Relaxed structures: MnS6F2

Biaxial strain was applied to MnS6F2 in the (010) plane. Positive strain is tensile. Indices refer to the conventional cell of the ordered crystal (C2/m). The atoms and the rest of the lattice relaxed, so that the only stress is the imposed one.

MnS6F2 (C2/m), spin-polarized, relaxed in r2SCAN+rVV10 (VASP):
{"group": "C2/m", "cell": {"a": 8.937, "b": 10.464, "c": 3.545, "beta": 90.33}, "sites": [["F", "4h", 0, 0.1174, 0.5], ["Mn", "2a", 0, 0, 0], ["S", "4i", 0.2058, 0.5, 0.8663], ["S", "8j", 0.104, 0.3437, 0.1206]]}

MnS6F2 (C2/m), spin-polarized, relaxed in rev-vdW-DF2 (VASP):
{"group": "C2/m", "cell": {"a": 8.898, "b": 10.584, "c": 3.545, "beta": 90.43}, "sites": [["F", "4h", 0, 0.1174, 0.5], ["Mn", "2a", 0, 0, 0], ["S", "4i", 0.2076, 0.5, 0.8621], ["S", "8j", 0.1055, 0.3438, 0.1225]]}

MnS6F2 (C2/m), -1.2% biaxial strain in the (010) plane, spin-polarized, relaxed in r2SCAN+rVV10 (VASP):
{"group": "C2/m", "cell": {"a": 8.83, "b": 10.568, "c": 3.502, "beta": 90.31}, "sites": [["F", "4h", 0, 0.1174, 0.5], ["Mn", "2a", 0, 0, 0], ["S", "4i", 0.2063, 0.5, 0.8638], ["S", "8j", 0.1054, 0.3445, 0.1207]]}

MnS6F2 (C2/m), -1.2% biaxial strain in the (010) plane, spin-polarized, relaxed in rev-vdW-DF2 (VASP):
{"group": "C2/m", "cell": {"a": 8.791, "b": 10.696, "c": 3.502, "beta": 90.43}, "sites": [["F", "4h", 0, 0.1174, 0.5], ["Mn", "2a", 0, 0, 0], ["S", "4i", 0.2079, 0.5, 0.8595], ["S", "8j", 0.107, 0.3446, 0.1226]]}

MnS6F2 (C2/m), -2.4% biaxial strain in the (010) plane, spin-polarized, relaxed in r2SCAN+rVV10 (VASP):
{"group": "C2/m", "cell": {"a": 8.723, "b": 10.69, "c": 3.46, "beta": 90.31}, "sites": [["F", "4h", 0, 0.1174, 0.5], ["Mn", "2a", 0, 0, 0], ["S", "4i", 0.2066, 0.5, 0.8611], ["S", "8j", 0.107, 0.3455, 0.1206]]}

MnS6F2 (C2/m), -2.4% biaxial strain in the (010) plane, spin-polarized, relaxed in rev-vdW-DF2 (VASP):
{"group": "C2/m", "cell": {"a": 8.684, "b": 10.817, "c": 3.46, "beta": 90.43}, "sites": [["F", "4h", 0, 0.1174, 0.5], ["Mn", "2a", 0, 0, 0], ["S", "4i", 0.2079, 0.5, 0.8569], ["S", "8j", 0.1086, 0.3454, 0.1226]]}

MnS6F2 (C2/m), -3.6% biaxial strain in the (010) plane, spin-polarized, relaxed in r2SCAN+rVV10 (VASP):
{"group": "C2/m", "cell": {"a": 8.615, "b": 10.831, "c": 3.417, "beta": 90.31}, "sites": [["F", "4h", 0, 0.1173, 0.5], ["Mn", "2a", 0, 0, 0], ["S", "4i", 0.2066, 0.5, 0.8582], ["S", "8j", 0.1087, 0.3465, 0.1203]]}

MnS6F2 (C2/m), -3.6% biaxial strain in the (010) plane, spin-polarized, relaxed in rev-vdW-DF2 (VASP):
{"group": "C2/m", "cell": {"a": 8.577, "b": 10.951, "c": 3.417, "beta": 90.43}, "sites": [["F", "4h", 0, 0.1174, 0.5], ["Mn", "2a", 0, 0, 0], ["S", "4i", 0.2077, 0.5, 0.8537], ["S", "8j", 0.1104, 0.3463, 0.1222]]}

MnS6F2 (C2/m), -3.6% biaxial strain in the (010) plane, other dimensions held, spin-polarized, relaxed in r2SCAN+rVV10 (VASP):
{"group": "C2/m", "cell": {"a": 8.615, "b": 10.464, "c": 3.417, "beta": 90.31}, "sites": [["F", "4h", 0, 0.1202, 0.5], ["Mn", "2a", 0, 0, 0], ["S", "4i", 0.208, 0.5, 0.8577], ["S", "8j", 0.108, 0.3426, 0.1219]]}

MnS6F2 (C2/m), -3.6% biaxial strain in the (010) plane, other dimensions held, spin-polarized, relaxed in rev-vdW-DF2 (VASP):
{"group": "C2/m", "cell": {"a": 8.577, "b": 10.584, "c": 3.417, "beta": 90.43}, "sites": [["F", "4h", 0, 0.1204, 0.5], ["Mn", "2a", 0, 0, 0], ["S", "4i", 0.2091, 0.5, 0.8529], ["S", "8j", 0.1097, 0.3424, 0.1238]]}
